Relaxed structures: PbSnSeTe

Biaxial strain was applied to PbSnSeTe in the (001) plane. Positive strain is tensile. Indices refer to the conventional cell of the ordered crystal (P4/mmm). The atoms and the rest of the lattice relaxed, so that the only stress is the imposed one.

PbSnSeTe (P4/mmm), +1.2% biaxial strain in the (001) plane, relaxed in PBE (GPAW):
{"group": "P4/mmm", "cell": {"a": 4.536, "c": 6.292}, "sites": [["Pb", "1a", 0, 0, 0], ["Se", "1b", 0, 0, 0.5], ["Sn", "1d", 0.5, 0.5, 0.5], ["Te", "1c", 0.5, 0.5, 0]]}

PbSnSeTe (P4/mmm), +2.4% biaxial strain in the (001) plane, relaxed in PBE (GPAW):
{"group": "P4/mmm", "cell": {"a": 4.589, "c": 6.28}, "sites": [["Pb", "1a", 0, 0, 0], ["Se", "1b", 0, 0, 0.5], ["Sn", "1d", 0.5, 0.5, 0.5], ["Te", "1c", 0.5, 0.5, 0]]}

PbSnSeTe (P4/mmm), +3.6% biaxial strain in the (001) plane, relaxed in PBE (GPAW):
{"group": "P4/mmm", "cell": {"a": 4.643, "c": 6.268}, "sites": [["Pb", "1a", 0, 0, 0], ["Se", "1b", 0, 0, 0.5], ["Sn", "1d", 0.5, 0.5, 0.5], ["Te", "1c", 0.5, 0.5, 0]]}

PbSnSeTe (P4/mmm), +3.6% biaxial strain in the (001) plane, other dimensions held, relaxed in PBE (GPAW):
{"group": "P4/mmm", "cell": {"a": 4.643, "c": 6.303}, "sites": [["Pb", "1a", 0, 0, 0], ["Se", "1b", 0, 0, 0.5], ["Sn", "1d", 0.5, 0.5, 0.5], ["Te", "1c", 0.5, 0.5, 0]]}
